Orthorhombic Ga4Al3N4As3 from first principles

This crystal was modelled from Ga4Al3P4As3 (Imm2; itself made from GaP by substitution) by replacing P by N.

How was it computed?
We optimised the atoms and lattice with plane-wave r2SCAN in our DFT code, keeping the symmetry. For comparison we relaxed it with the hybrid HSE06 (our DFT code).

Computing times, on virtual CPUs of a shared AMD EPYC server
Method | k-points | One run
r2SCAN (our DFT code) | 8×8×8 | 2.5 min on 2 CPUs
r2SCAN+SOC (our DFT code) | 8×8×8 | 2 min on 6 CPUs
TASK (VASP) | 8×8×8 | not given
HSEsol+SOC (our DFT code) | 4×4×4 | 4.5 min on 8 CPUs
HSE06 (our DFT code) | 8×8×8 | 87 s on 16 CPUs
One run is the wall time to compute the 14-atom cell from scratch, at fixed geometry with those k-points, plus any analysis of its bands, orbitals and charges, which differs between methods.

An atom moved by 0.8 Å as the cell relaxed, so its bonds may not be those that it was built with. The hardness isn't simulated, but is estimated as 0.151 times the shear modulus, by Teter's empirical rule. In tests on known covalent crystals, that was typically within 20% of the measured hardness, and at times 50% off. It leaves out the hardening of real samples by alloying, dopants and other defects. HSE06 tends to make a metal's bands too wide and its moments too large, so a GGA is often nearer to measurement.

What does the calculation predict?
Property | Method and value
Formation energy (eV/atom) | r2SCAN gives −0.592, HSE06 gives −0.520
Volume per atom (Å³) | r2SCAN gives 15.03, HSE06 gives 15.03
Bulk modulus (GPa) | r2SCAN gives 127
Vickers hardness estimate (GPa) | r2SCAN gives 10.8

It has no band gap in r2SCAN, and the states at the Fermi level are mainly As p. It has none in HSE06 either. The machine-learned potential PET-OMat-S disagrees on the Vickers hardness estimate, giving 8.0 GPa.

What is known of its stability?
At 0 K, PBEsol in our DFT code finds no imaginary vibration at the zone centre.

Where are the atoms?
The crystal is orthorhombic (Imm2). Its primitive cell in extended XYZ format, in Å:
14
Lattice="0 -3.5425 0 -3.5355 0 0 1.7678 -1.7713 -16.8058" pbc="T T T"
Al -1.768 -1.771 -2.841
Al 0 -3.543 -4.572
Al -1.768 -1.771 -6.379
N -1.768 -3.543 -3.717
N 0 -1.771 -5.446
N 0 -1.771 -10.518
N 0 -1.771 -1.983
Ga 0 -3.543 -0.932
Ga 0 -3.543 -9.477
Ga -1.768 -1.771 -11.528
Ga 0 -3.543 -14.633
As -1.768 -3.543 -7.938
As -1.768 -3.543 -13.095
As 0 -1.771 -16.18